Relaxed structures: Mn7Fe

In Mn7Fe, every Mn atom was replaced by Cu or Re. Each began in the structure of Mn7Fe, and the atoms and the lattice relaxed within its symmetry.

Mn7Fe (Fm-3m), relaxed in r2SCAN (GPAW):
{"group": "Fm-3m", "cell": {"a": 6.941}, "sites": [["Fe", "4b", 0, 0, 0.5], ["Mn", "4a", 0, 0, 0], ["Mn", "24d", 0, 0.25, 0.25]]}

Re7Fe (Fm-3m), spin-polarized, relaxed in r2SCAN (GPAW) (doubtful):
{"group": "Fm-3m", "cell": {"a": 7.711}, "sites": [["Fe", "4b", 0, 0, 0.5], ["Re", "4a", 0, 0, 0], ["Re", "24d", 0, 0.25, 0.25]]}

Re7Fe (Fm-3m), held on the lattice of Mn7Fe, spin-polarized, relaxed in PBEsol (VASP):
{"group": "Fm-3m", "cell": {"a": 6.903}, "sites": [["Fe", "4b", 0, 0, 0.5], ["Re", "4a", 0, 0, 0], ["Re", "24d", 0, 0.25, 0.25]]}
